Relaxed structures: Y2ScInN4

In Y2ScInN4, every Sc atom was replaced by Al or Ga. Each began in the structure of Y2ScInN4, and the atoms and the lattice relaxed within its symmetry.

Y2GaInN4 (R3m), held on the lattice of Y2ScInN4, relaxed in PBEsol (VASP):
{"group": "R3m", "cell": {"a": 3.352, "c": 32.233}, "sites": [["Ga", "3a", 0, 0, 0.0007], ["In", "3a", 0, 0, 0.747], ["N", "3a", 0, 0, 0.122], ["N", "3a", 0, 0, 0.37], ["N", "3a", 0, 0, 0.6305], ["N", "3a", 0, 0, 0.8762], ["Y", "3a", 0, 0, 0.255], ["Y", "3a", 0, 0, 0.4985]]}
